Relaxed structures: NbMoCr4

In NbMoCr4, one Mo atom in 4 was replaced by V, W or Re. All runs used one cell of 24 atoms, in which the atoms and the lattice relaxed.

NbMoCr4 (F-43m), relaxed in GAM (VASP):
{"group": "F-43m", "cell": {"a": 6.861}, "sites": [["Cr", "16e", 0.1249, 0.1249, 0.3751], ["Mo", "4d", 0.25, 0.25, 0.75], ["Nb", "4a", 0, 0, 0]]}

V substituting for Mo in NbMoCr4 (F-43m), 1 in 4, relaxed in r2SCAN (our DFT code):
{"group": "P-43m", "cell": {"a": 6.83}, "sites": [["Cr", "4e", 0.3747, 0.3747, 0.6253], ["Cr", "12i", 0.1244, 0.1244, 0.6266], ["Mo", "3c", 0, 0.5, 0.5], ["Nb", "4e", 0.2488, 0.2488, 0.2488], ["V", "1a", 0, 0, 0]]}

V substituting for Mo in NbMoCr4 (F-43m), 1 in 4, relaxed in PBEsol (our DFT code):
{"group": "P-43m", "cell": {"a": 6.79}, "sites": [["Cr", "4e", 0.3749, 0.3749, 0.6251], ["Cr", "12i", 0.1244, 0.1244, 0.6265], ["Mo", "3c", 0, 0.5, 0.5], ["Nb", "4e", 0.2489, 0.2489, 0.2489], ["V", "1a", 0, 0, 0]]}

V substituting for Mo in NbMoCr4 (F-43m), 1 in 4, relaxed in GAM (VASP):
{"group": "P-43m", "cell": {"a": 6.851}, "sites": [["Cr", "4e", 0.3748, 0.3748, 0.6252], ["Cr", "12i", 0.1245, 0.1245, 0.6263], ["Mo", "3c", 0, 0.5, 0.5], ["Nb", "4e", 0.2489, 0.2489, 0.2489], ["V", "1a", 0, 0, 0]]}

W substituting for Mo in NbMoCr4 (F-43m), 1 in 4, relaxed in r2SCAN (our DFT code):
{"group": "P-43m", "cell": {"a": 6.84}, "sites": [["Cr", "4e", 0.3748, 0.3748, 0.6252], ["Cr", "12i", 0.125, 0.125, 0.6256], ["Mo", "3c", 0, 0.5, 0.5], ["Nb", "4e", 0.2502, 0.2502, 0.2502], ["W", "1a", 0, 0, 0]]}

W substituting for Mo in NbMoCr4 (F-43m), 1 in 4, relaxed in PBEsol (our DFT code):
{"group": "P-43m", "cell": {"a": 6.801}, "sites": [["Cr", "4e", 0.3749, 0.3749, 0.6251], ["Cr", "12i", 0.1249, 0.1249, 0.6254], ["Mo", "3c", 0, 0.5, 0.5], ["Nb", "4e", 0.2502, 0.2502, 0.2502], ["W", "1a", 0, 0, 0]]}

W substituting for Mo in NbMoCr4 (F-43m), 1 in 4, relaxed in GAM (VASP):
{"group": "P-43m", "cell": {"a": 6.859}, "sites": [["Cr", "4e", 0.3749, 0.3749, 0.6251], ["Cr", "12i", 0.1249, 0.1249, 0.6257], ["Mo", "3c", 0, 0.5, 0.5], ["Nb", "4e", 0.2501, 0.2501, 0.2501], ["W", "1a", 0, 0, 0]]}

Re substituting for Mo in NbMoCr4 (F-43m), 1 in 4, relaxed in r2SCAN (our DFT code):
{"group": "P-43m", "cell": {"a": 6.829}, "sites": [["Cr", "4e", 0.3743, 0.3743, 0.6257], ["Cr", "12i", 0.1245, 0.1245, 0.6256], ["Mo", "3c", 0, 0.5, 0.5], ["Nb", "4e", 0.2485, 0.2485, 0.2485], ["Re", "1a", 0, 0, 0]]}

Re substituting for Mo in NbMoCr4 (F-43m), 1 in 4, relaxed in PBEsol (our DFT code):
{"group": "P-43m", "cell": {"a": 6.79}, "sites": [["Cr", "4e", 0.3744, 0.3744, 0.6256], ["Cr", "12i", 0.1244, 0.1244, 0.6257], ["Mo", "3c", 0, 0.5, 0.5], ["Nb", "4e", 0.2488, 0.2488, 0.2488], ["Re", "1a", 0, 0, 0]]}

Re substituting for Mo in NbMoCr4 (F-43m), 1 in 4, relaxed in GAM (VASP):
{"group": "P-43m", "cell": {"a": 6.846}, "sites": [["Cr", "4e", 0.3745, 0.3745, 0.6255], ["Cr", "12i", 0.1244, 0.1244, 0.6259], ["Mo", "3c", 0, 0.5, 0.5], ["Nb", "4e", 0.2486, 0.2486, 0.2486], ["Re", "1a", 0, 0, 0]]}
